Relaxed structures: Co2AlSi2

Films of Co2AlSi2 with (11-20) faces were cut to different thicknesses. Each has the bulk's composition, and bare surfaces. Indices refer to the conventional cell of the ordered crystal (P-3m1). The in-plane lattice was held at the bulk's, and all atoms relaxed.

Co2AlSi2 (P-3m1), relaxed in PBEsol (VASP):
{"group": "P-3m1", "cell": {"a": 3.895, "c": 4.583}, "sites": [["Al", "1a", 0, 0, 0], ["Co", "2d", "1/3", "2/3", 0.8384], ["Si", "2d", "1/3", "2/3", 0.3479]]}

The (11-20) surface of Co2AlSi2 (P-3m1), 3.9 Å film, relaxed in PBEsol (VASP):
10
Lattice="4.5832 0 0 0 6.7462 0 0 0 14.9476" pbc="T T F"
Al 0 3.373 6.337
Co 0.71 1.059 6.549
Co 3.873 5.687 6.549
Si 2.982 1.082 6.637
Si 1.601 5.664 6.637
Si 1.601 2.291 8.31
Si 2.982 4.455 8.31
Co 3.873 2.314 8.398
Co 0.71 4.432 8.398
Al 0 0 8.61

The (11-20) surface of Co2AlSi2 (P-3m1), 5.8 Å film, relaxed in PBEsol (VASP):
15
Lattice="4.5832 0 0 0 6.7462 0 0 0 16.8951" pbc="T T F"
Al 0 3.373 6.351
Co 0.708 1.103 6.554
Si 2.966 1.092 6.575
Co 3.875 5.643 6.554
Si 1.617 5.654 6.575
Al 0 0 8.448
Si 1.578 2.242 8.448
Co 3.837 2.315 8.448
Co 0.746 4.431 8.448
Si 3.006 4.504 8.448
Co 0.708 1.103 10.341
Si 2.966 1.092 10.32
Co 3.875 5.643 10.341
Si 1.617 5.654 10.32
Al 0 3.373 10.545

The (11-20) surface of Co2AlSi2 (P-3m1), 7.8 Å film, relaxed in PBEsol (VASP):
20
Lattice="4.5832 0 0 0 6.7462 0 0 0 18.8427" pbc="T T F"
Al 0 3.373 6.361
Co 0.7 1.111 6.553
Si 2.969 1.073 6.555
Co 3.883 5.635 6.553
Si 1.615 5.673 6.555
Si 1.587 2.24 8.413
Si 2.996 4.506 8.413
Al 0 0 8.463
Co 3.835 2.277 8.46
Co 0.748 4.47 8.46
Co 0.748 1.097 10.382
Si 2.996 1.133 10.43
Al 0 3.373 10.379
Si 1.587 5.613 10.43
Co 3.835 5.65 10.382
Si 1.615 2.3 12.288
Co 3.883 2.262 12.29
Si 2.969 4.446 12.288
Co 0.7 4.484 12.29
Al 0 0 12.482
